Relaxed structures: MnB4O7

In MnB4O7, one B atom in 16 (site 1 of 2) was replaced by Si or Sn. All runs used one cell of 48 atoms, in which the atoms and the lattice relaxed.

MnB4O7 (Cmcm), spin-polarized, relaxed in r2SCAN (VASP):
{"group": "Cmcm", "cell": {"a": 10.893, "b": 6.643, "c": 5.195}, "sites": [["B", "8e", 0.2066, 0.5, 0], ["B", "8g", 0.1192, 0.202, 0.75], ["Mn", "4c", 0, 0.2236, 0.25], ["O", "4c", 0, 0.0964, 0.75], ["O", "8g", 0.216, 0.0262, 0.75], ["O", "16h", 0.1327, 0.3217, 0.5233]]}

MnB4O7 (Cmcm), spin-polarized, relaxed in PBEsol (VASP):
{"group": "Cmcm", "cell": {"a": 10.876, "b": 6.63, "c": 5.187}, "sites": [["B", "8e", 0.2063, 0.5, 0], ["B", "8g", 0.1192, 0.2004, 0.75], ["Mn", "4c", 0, 0.2239, 0.25], ["O", "4c", 0, 0.0936, 0.75], ["O", "8g", 0.2163, 0.0255, 0.75], ["O", "16h", 0.132, 0.3209, 0.5225]]}

Si substituting for B (site 1 of 2) in MnB4O7 (Cmcm), 1 in 16, spin-polarized, relaxed in r2SCAN (VASP):
{"group": "C2", "cell": {"a": 12.48, "b": 10.962, "c": 6.708, "beta": 122.44}, "sites": [["B", "2a", 0, 0.7043, 0], ["B", "2b", 0, 0.21, 0.5], ["B", "2b", 0, 0.7939, 0.5], ["B", "4c", 0.1239, 0.8785, 0.9178], ["B", "4c", 0.1262, 0.6196, 0.4215], ["B", "4c", 0.1277, 0.1119, 0.9122], ["B", "4c", 0.1303, 0.3842, 0.4366], ["B", "4c", 0.2416, 0.7944, 0.7383], ["B", "4c", 0.2486, 0.7068, 0.251], ["Mn", "4c", 0.1251, 0.9996, 0.3436], ["Mn", "4c", 0.1277, 0.5036, 0.846], ["O", "4c", 0.0116, 0.8662, 0.6887], ["O", "4c", 0.0124, 0.1376, 0.6919], ["O", "4c", 0.0137, 0.373, 0.2067], ["O", "4c", 0.0142, 0.6316, 0.1912], ["O", "4c", 0.1231, 0.7171, 0.5951], ["O", "4c", 0.1238, 0.9981, 0.0182], ["O", "4c", 0.1246, 0.7825, 0.0947], ["O", "4c", 0.1262, 0.2859, 0.6005], ["O", "4c", 0.1326, 0.5027, 0.5363], ["O", "4c", 0.1345, 0.2102, 0.1078], ["O", "4c", 0.236, 0.8652, 0.9106], ["O", "4c", 0.2374, 0.1302, 0.9076], ["O", "4c", 0.2387, 0.3671, 0.4179], ["O", "4c", 0.2387, 0.6363, 0.419], ["Si", "2a", 0, 0.2872, 0]]}

Si substituting for B (site 1 of 2) in MnB4O7 (Cmcm), 1 in 16, spin-polarized, relaxed in PBEsol (VASP):
{"group": "C2", "cell": {"a": 12.466, "b": 10.946, "c": 6.685, "beta": 122.41}, "sites": [["B", "2a", 0, 0.7042, 0], ["B", "2b", 0, 0.2098, 0.5], ["B", "2b", 0, 0.7945, 0.5], ["B", "4c", 0.124, 0.8787, 0.92], ["B", "4c", 0.1259, 0.6197, 0.4236], ["B", "4c", 0.1282, 0.112, 0.9152], ["B", "4c", 0.1301, 0.3843, 0.4382], ["B", "4c", 0.2417, 0.7947, 0.7386], ["B", "4c", 0.2486, 0.7064, 0.2515], ["Mn", "4c", 0.1251, 0.9996, 0.3448], ["Mn", "4c", 0.1275, 0.5037, 0.8474], ["O", "4c", 0.0113, 0.8673, 0.6894], ["O", "4c", 0.0121, 0.1375, 0.6934], ["O", "4c", 0.013, 0.3737, 0.2074], ["O", "4c", 0.0137, 0.631, 0.1916], ["O", "4c", 0.1228, 0.7177, 0.5954], ["O", "4c", 0.1242, 0.998, 0.0224], ["O", "4c", 0.1246, 0.782, 0.0957], ["O", "4c", 0.1263, 0.2852, 0.601], ["O", "4c", 0.1318, 0.5027, 0.5393], ["O", "4c", 0.136, 0.21, 0.1096], ["O", "4c", 0.2363, 0.8659, 0.9121], ["O", "4c", 0.2379, 0.129, 0.9079], ["O", "4c", 0.2387, 0.368, 0.4185], ["O", "4c", 0.239, 0.6355, 0.4211], ["Si", "2a", 0, 0.2866, 0]]}

Sn substituting for B (site 1 of 2) in MnB4O7 (Cmcm), 1 in 16, spin-polarized, relaxed in r2SCAN (VASP):
{"group": "C2", "cell": {"a": 12.573, "b": 10.979, "c": 6.717, "beta": 120.64}, "sites": [["B", "2a", 0, 0.2959, 0], ["B", "2b", 0, 0.2005, 0.5], ["B", "2b", 0, 0.7911, 0.5], ["B", "4c", 0.123, 0.1192, 0.3249], ["B", "4c", 0.1248, 0.3776, 0.8213], ["B", "4c", 0.1299, 0.6129, 0.8246], ["B", "4c", 0.145, 0.8886, 0.3624], ["B", "4c", 0.2341, 0.2056, 0.7275], ["B", "4c", 0.2466, 0.2952, 0.2336], ["Mn", "4c", 0.1241, 0.4994, 0.3968], ["Mn", "4c", 0.126, 0.9978, 0.907], ["O", "4c", 0.0111, 0.1267, 0.3319], ["O", "4c", 0.0121, 0.6181, 0.8047], ["O", "4c", 0.0159, 0.3683, 0.8383], ["O", "4c", 0.0234, 0.8616, 0.3458], ["O", "4c", 0.1147, 0.276, 0.6417], ["O", "4c", 0.1237, 0.2189, 0.1525], ["O", "4c", 0.1286, 0.0017, 0.2307], ["O", "4c", 0.1305, 0.7174, 0.6631], ["O", "4c", 0.136, 0.4945, 0.7232], ["O", "4c", 0.1757, 0.8012, 0.2248], ["O", "4c", 0.2297, 0.1304, 0.5496], ["O", "4c", 0.2351, 0.6293, 0.0637], ["O", "4c", 0.236, 0.3602, 0.0403], ["O", "4c", 0.2421, 0.8827, 0.5959], ["Sn", "2a", 0, 0.7467, 0]]}

Sn substituting for B (site 1 of 2) in MnB4O7 (Cmcm), 1 in 16, spin-polarized, relaxed in PBEsol (VASP):
{"group": "C2", "cell": {"a": 12.554, "b": 10.971, "c": 6.703, "beta": 120.75}, "sites": [["B", "2a", 0, 0.2962, 0], ["B", "2b", 0, 0.2001, 0.5], ["B", "2b", 0, 0.7905, 0.5], ["B", "4c", 0.123, 0.1199, 0.3236], ["B", "4c", 0.1249, 0.3775, 0.82], ["B", "4c", 0.1298, 0.6127, 0.8222], ["B", "4c", 0.1443, 0.889, 0.3599], ["B", "4c", 0.2345, 0.2056, 0.7288], ["B", "4c", 0.2468, 0.2955, 0.2343], ["Mn", "4c", 0.1246, 0.4984, 0.3978], ["Mn", "4c", 0.1259, 0.9972, 0.907], ["O", "4c", 0.0105, 0.6158, 0.7995], ["O", "4c", 0.0106, 0.1263, 0.3308], ["O", "4c", 0.0155, 0.3688, 0.837], ["O", "4c", 0.0226, 0.8617, 0.3432], ["O", "4c", 0.1148, 0.276, 0.6415], ["O", "4c", 0.1238, 0.2195, 0.1523], ["O", "4c", 0.1279, 0.0023, 0.2276], ["O", "4c", 0.13, 0.7177, 0.6618], ["O", "4c", 0.1368, 0.4943, 0.7212], ["O", "4c", 0.1755, 0.8026, 0.2218], ["O", "4c", 0.2305, 0.1305, 0.5499], ["O", "4c", 0.2348, 0.6291, 0.0625], ["O", "4c", 0.2365, 0.361, 0.0407], ["O", "4c", 0.242, 0.8834, 0.5949], ["Sn", "2a", 0, 0.7436, 0]]}
